MgCdSn2O6 (Cm)

MgCdSn2O6 was built from CdSnO3 (C2/m; itself made from Ga2O3 by substitution) by replacing 50% of the Cd by Mg in an ordered pattern.

VASP relaxed the cell in PBE, with PBE PAW potentials (O, Mg, Cd, Sn_d), a 520 eV cutoff, Gaussian smearing of 0.02 eV. That geometry also served for the hybrid HSE06@PBE (GPAW). A copy was also relaxed with the machine-learned potential MACE-MPA-0.

Computing times, on virtual CPUs of a shared server
Method | k-points | One run
PBE (VASP) | 8×4×8 | not given
LAK (VASP) | 8×4×8 | not given
HSE06@PBE (GPAW) | 5×2×5 | 14 min on 4 CPUs
MACE-MPA-0 | n/a | under 1 s on 1 CPU
One run is the wall time to compute the 10-atom cell from scratch, at fixed geometry with those k-points, plus any analysis of its bands, orbitals and charges, which differs between methods.

Monoclinic, Cm (No. 8), with a = 11.820 Å, b = 3.271 Å, c = 7.412 Å, β = 107.5°
O 2a (0.4674, 0, 0.219), 2a (0.5469, 0, 0.809), 2a (0.1481, 0, 0.545), 2a (0.8163, 0, 0.425), 2a (0.7928, 0, 0.868), 2a (0.2204, 0, 0.115)
Mg 2a (0.6366, 0, 0.386)
Cd 2a (0.3645, 0, 0.637)
Sn 2a (0.1556, 0, 0.823), 2a (0.8513, 0, 0.173)

Property | Method and value
Band gap (eV) | PBE gives 1.23, HSE06@PBE gives 2.69
Formation energy (eV/atom) | PBE gives −1.678, MACE-MPA-0 gives −1.838
Volume per atom (Å³) | PBE gives 13.67, MACE-MPA-0 gives 13.51
Bulk modulus (GPa) | MACE-MPA-0 gives 66
Harmonic-mean electron mass (m_e) | PBE gives 0.231

In PBE the gap is nearly direct; the valence edge is mainly O p.

At 0 K, PBE finds no imaginary vibration at the zone centre. Its PBE energy of mixing from CdSnO3 and MgSnO3 in the C2/m structure is +13 meV/atom.